Relaxed structures: LiPdGaF6

Biaxial strain was applied to LiPdGaF6 in the (0001) plane. Positive strain is tensile. The atoms and the rest of the lattice relaxed, so that the only stress is the imposed one.

LiPdGaF6 (P-31c), relaxed in r2SCAN (VASP):
{"group": "P-31c", "cell": {"a": 5.066, "c": 9.166}, "sites": [["F", "12i", 0.0127, 0.3598, 0.3635], ["Ga", "2c", "1/3", "2/3", 0.25], ["Li", "2d", "1/3", "2/3", 0.75], ["Pd", "2b", 0, 0, 0]]}

LiPdGaF6 (P-31c), relaxed in PBEsol (VASP):
{"group": "P-31c", "cell": {"a": 5.083, "c": 9.112}, "sites": [["F", "12i", 0.0137, 0.3582, 0.3643], ["Ga", "2c", "1/3", "2/3", 0.25], ["Li", "2d", "1/3", "2/3", 0.75], ["Pd", "2b", 0, 0, 0]]}

LiPdGaF6 (P-31c), -1% biaxial strain in the (0001) plane, relaxed in r2SCAN (VASP):
{"group": "P-31c", "cell": {"a": 5.015, "c": 9.287}, "sites": [["F", "12i", 0.0111, 0.3589, 0.3631], ["Ga", "2c", "1/3", "2/3", 0.25], ["Li", "2d", "1/3", "2/3", 0.75], ["Pd", "2b", 0, 0, 0]]}

LiPdGaF6 (P-31c), -1% biaxial strain in the (0001) plane, relaxed in PBEsol (VASP):
{"group": "P-31c", "cell": {"a": 5.032, "c": 9.227}, "sites": [["F", "12i", 0.012, 0.3573, 0.3638], ["Ga", "2c", "1/3", "2/3", 0.25], ["Li", "2d", "1/3", "2/3", 0.75], ["Pd", "2b", 0, 0, 0]]}

LiPdGaF6 (P-31c), +1% biaxial strain in the (0001) plane, relaxed in r2SCAN (VASP):
{"group": "P-31c", "cell": {"a": 5.116, "c": 9.055}, "sites": [["F", "12i", 0.0145, 0.3607, 0.364], ["Ga", "2c", "1/3", "2/3", 0.25], ["Li", "2d", "1/3", "2/3", 0.75], ["Pd", "2b", 0, 0, 0]]}

LiPdGaF6 (P-31c), +1% biaxial strain in the (0001) plane, relaxed in PBEsol (VASP):
{"group": "P-31c", "cell": {"a": 5.134, "c": 8.998}, "sites": [["F", "12i", 0.0154, 0.359, 0.3647], ["Ga", "2c", "1/3", "2/3", 0.25], ["Li", "2d", "1/3", "2/3", 0.75], ["Pd", "2b", 0, 0, 0]]}

LiPdGaF6 (P-31c), +2% biaxial strain in the (0001) plane, relaxed in r2SCAN (VASP):
{"group": "P-31c", "cell": {"a": 5.167, "c": 8.937}, "sites": [["F", "12i", 0.0162, 0.3615, 0.3644], ["Ga", "2c", "1/3", "2/3", 0.25], ["Li", "2d", "1/3", "2/3", 0.75], ["Pd", "2b", 0, 0, 0]]}

LiPdGaF6 (P-31c), +2% biaxial strain in the (0001) plane, relaxed in PBEsol (VASP):
{"group": "P-31c", "cell": {"a": 5.185, "c": 8.887}, "sites": [["F", "12i", 0.0172, 0.3597, 0.3651], ["Ga", "2c", "1/3", "2/3", 0.25], ["Li", "2d", "1/3", "2/3", 0.75], ["Pd", "2b", 0, 0, 0]]}

LiPdGaF6 (P-31c), +2% biaxial strain in the (0001) plane, other dimensions held, relaxed in r2SCAN (VASP):
{"group": "P-31c", "cell": {"a": 5.167, "c": 9.166}, "sites": [["F", "12i", 0.0179, 0.3606, 0.3631], ["Ga", "2c", "1/3", "2/3", 0.25], ["Li", "2d", "1/3", "2/3", 0.75], ["Pd", "2b", 0, 0, 0]]}

LiPdGaF6 (P-31c), +2% biaxial strain in the (0001) plane, other dimensions held, relaxed in PBEsol (VASP):
{"group": "P-31c", "cell": {"a": 5.185, "c": 9.111}, "sites": [["F", "12i", 0.019, 0.3589, 0.3639], ["Ga", "2c", "1/3", "2/3", 0.25], ["Li", "2d", "1/3", "2/3", 0.75], ["Pd", "2b", 0, 0, 0]]}
